Relaxed structures: Zn2SbTaAs4

In Zn2SbTaAs4, every Zn atom was replaced by Be or Cd. Each began in the structure of Zn2SbTaAs4, and the atoms and the lattice relaxed within its symmetry.

Zn2SbTaAs4 (Pmm2), relaxed in PBEsol (VASP):
{"group": "Pmm2", "cell": {"a": 4.061, "b": 8.469, "c": 5.755}, "sites": [["As", "1c", 0.5, 0, 0.7609], ["As", "1d", 0.5, 0.5, 0.7898], ["As", "2g", 0, 0.2162, 0.2333], ["Sb", "1b", 0, 0.5, 0.479], ["Ta", "1a", 0, 0, 0.511], ["Zn", "2h", 0.5, 0.2463, 0.9963]]}

Be2SbTaAs4 (Pmm2), relaxed in PBEsol (VASP):
{"group": "Pmm2", "cell": {"a": 3.859, "b": 7.971, "c": 5.642}, "sites": [["As", "1c", 0.5, 0, 0.7882], ["As", "1d", 0.5, 0.5, 0.8129], ["As", "2g", 0, 0.2191, 0.2048], ["Be", "2h", 0.5, 0.249, 0.9975], ["Sb", "1b", 0, 0.5, 0.4846], ["Ta", "1a", 0, 0, 0.5098]]}

Cd2SbTaAs4 (Pmm2), held on the lattice of Zn2SbTaAs4, relaxed in r2SCAN (VASP) (doubtful: a control may not isolate what it is meant to, or may not be quite as described):
{"group": "Pmm2", "cell": {"a": 4.118, "b": 8.569, "c": 5.733}, "sites": [["As", "1c", 0.5, 0, 0.7532], ["As", "1d", 0.5, 0.5, 0.7509], ["As", "2g", 0, 0.2129, 0.2581], ["Cd", "2h", 0.5, 0.253, 0.9966], ["Sb", "1b", 0, 0.5, 0.4599], ["Ta", "1a", 0, 0, 0.5265]]}

Cd2SbTaAs4 (Pmm2), held on the lattice of Zn2SbTaAs4, relaxed in PBEsol (VASP) (doubtful: a control may not isolate what it is meant to, or may not be quite as described):
{"group": "Pmm2", "cell": {"a": 4.098, "b": 8.505, "c": 5.699}, "sites": [["As", "1c", 0.5, 0, 0.7642], ["As", "1d", 0.5, 0.5, 0.7429], ["As", "2g", 0, 0.2091, 0.2562], ["Cd", "2h", 0.5, 0.2582, 0.9976], ["Sb", "1b", 0, 0.5, 0.4493], ["Ta", "1a", 0, 0, 0.5361]]}
